Relaxed structures: SrTe

In SrTe, a fraction x of the Sr atoms was replaced by Ca. Every composition used one cell of 8 atoms with 4 of these sites, and the atoms and the lattice relaxed.

SrTe (Fm-3m), relaxed in revPBE+D3(BJ) (CP2K):
{"group": "Fm-3m", "cell": {"a": 6.581}, "sites": [["Sr", "4a", 0, 0, 0], ["Te", "4b", 0, 0, 0.5]]}

Sr3CaTe4 (Pm-3m), relaxed in PBEsol (Quantum ESPRESSO):
{"group": "Pm-3m", "cell": {"a": 6.537}, "sites": [["Ca", "1a", 0, 0, 0], ["Sr", "3c", 0, 0.5, 0.5], ["Te", "1b", 0.5, 0.5, 0.5], ["Te", "3d", 0, 0, 0.5]]}

SrCaTe2 (P4/mmm), relaxed in PBEsol (Quantum ESPRESSO):
{"group": "P4/mmm", "cell": {"a": 4.569, "c": 6.46}, "sites": [["Ca", "1d", 0.5, 0.5, 0.5], ["Sr", "1a", 0, 0, 0], ["Te", "1b", 0, 0, 0.5], ["Te", "1c", 0.5, 0.5, 0]]}

SrCaTe2 (P4/mmm), relaxed in LDA (VASP):
{"group": "P4/mmm", "cell": {"a": 4.522, "c": 6.393}, "sites": [["Ca", "1d", 0.5, 0.5, 0.5], ["Sr", "1a", 0, 0, 0], ["Te", "1b", 0, 0, 0.5], ["Te", "1c", 0.5, 0.5, 0]]}

SrCaTe2 (P4/mmm), relaxed in revPBE+D3(BJ) (CP2K):
{"group": "P4/mmm", "cell": {"a": 4.545, "c": 6.427}, "sites": [["Ca", "1d", 0.5, 0.5, 0.5], ["Sr", "1a", 0, 0, 0], ["Te", "1b", 0, 0, 0.5], ["Te", "1c", 0.5, 0.5, 0]]}

CaTe (Fm-3m), relaxed in revPBE+D3(BJ) (CP2K):
{"group": "Fm-3m", "cell": {"a": 6.248}, "sites": [["Ca", "4a", 0, 0, 0], ["Te", "4b", 0, 0, 0.5]]}
